Monoclinic Hf4Zr2C5N from first principles

This crystal was modelled from Hf2ZrN3 (C2/m; itself made from HfN by substitution) by replacing 83.3% of the N by C in an ordered pattern.

VASP relaxed the cell in r2SCAN, with PBE PAW potentials (C, N, Zr_sv, Hf_pv), a 520 eV cutoff, Gaussian smearing of 0.1 eV. A copy was also relaxed with PBEsol (VASP) and the machine-learned potential PET-OMat-S.

Computing times, on virtual CPUs of a shared Intel Xeon server
Method | k-points | One run
r2SCAN (VASP) | 11×11×4 | 2.9 min on 16 CPUs
PBEsol (VASP) | 11×11×4 | 3.9 min on 8 CPUs
PET-OMat-S | n/a | under 1 s on 1 CPU
One run is the wall time to compute the 12-atom cell from scratch, at fixed geometry with those k-points, plus any analysis of its bands, orbitals and charges, which differs between methods.

The formation energy's elemental references include diamond-cubic C. The density of states is a broadened average over interpolated bands, and can be 20% or more from the value at the Fermi level itself.

Monoclinic, Cm (No. 8), with a = 10.882 Å, b = 3.283 Å, c = 9.289 Å, β = 115.2°
C 2a (0.0042, 0, 0.754), 2a (0.3352, 0, 0.416), 2a (0.9962, 0, 0.246), 2a (0.6644, 0, 0.079), 2a (0.6663, 0, 0.586)
N 2a (0.3337, 0, 0.919)
Zr 2a (0.3331, 0, 0.666), 2a (0.6668, 0, 0.333)
Hf 2a (0.3335, 0, 0.167), 2a (0.6654, 0, 0.833), 2a (0.9996, 0, 0.500), 2a (0.0017, 0, 0.001)

Formation energy (eV/atom): r2SCAN gives −1.326, PBEsol gives −1.194, PET-OMat-S gives −1.155
Volume per atom (Å³): r2SCAN gives 12.50, PBEsol gives 12.25, PET-OMat-S gives 12.57
Bulk modulus (GPa): PET-OMat-S gives 232
Density of states within 0.4 eV of E_F (states/eV per atom): r2SCAN gives 0.14, PBEsol gives 0.16

It has no band gap in r2SCAN, and the states at the Fermi level are mainly Hf d, C p and Zr d.

At 0 K, PET-OMat-S finds no imaginary vibration in a supercell of 48 atoms. Its r2SCAN energy of mixing from Hf2ZrN3 and Hf2ZrC3 in the C2/m structure is −42 meV/atom.